Relaxed structures: TaW2Mo

In TaW2Mo, every Mo atom was replaced by Ti or Nb. Each began in the structure of TaW2Mo, and the atoms and the lattice relaxed within its symmetry.

TaW2Mo (Pmmm), relaxed in PBE (GPAW):
{"group": "Pmmm", "cell": {"a": 3.204, "b": 4.516, "c": 4.55}, "sites": [["Mo", "1d", 0.5, 0, 0.5], ["Ta", "1g", 0, 0.5, 0.5], ["W", "1a", 0, 0, 0], ["W", "1f", 0.5, 0.5, 0]]}

TaW2Ti (Pmmm), relaxed in PBE (GPAW):
{"group": "Pmmm", "cell": {"a": 3.2, "b": 4.531, "c": 4.578}, "sites": [["Ta", "1g", 0, 0.5, 0.5], ["Ti", "1f", 0.5, 0.5, 0], ["W", "1a", 0, 0, 0], ["W", "1d", 0.5, 0, 0.5]]}

TaW2Nb (Pmmm), relaxed in PBE (GPAW):
{"group": "Pmmm", "cell": {"a": 3.23, "b": 4.575, "c": 4.59}, "sites": [["Nb", "1f", 0.5, 0.5, 0], ["Ta", "1g", 0, 0.5, 0.5], ["W", "1a", 0, 0, 0], ["W", "1d", 0.5, 0, 0.5]]}

TaW2Nb (Pmmm), held on the lattice of TaW2Mo, relaxed in PBEsol (VASP):
{"group": "Pmmm", "cell": {"a": 3.174, "b": 4.474, "c": 4.509}, "sites": [["Nb", "1d", 0.5, 0, 0.5], ["Ta", "1g", 0, 0.5, 0.5], ["W", "1a", 0, 0, 0], ["W", "1f", 0.5, 0.5, 0]]}

TaW2Nb (Pmmm), held on the lattice of TaW2Mo, relaxed in PBE (GPAW):
{"group": "Pmmm", "cell": {"a": 3.204, "b": 4.516, "c": 4.55}, "sites": [["Nb", "1d", 0.5, 0, 0.5], ["Ta", "1g", 0, 0.5, 0.5], ["W", "1a", 0, 0, 0], ["W", "1f", 0.5, 0.5, 0]]}
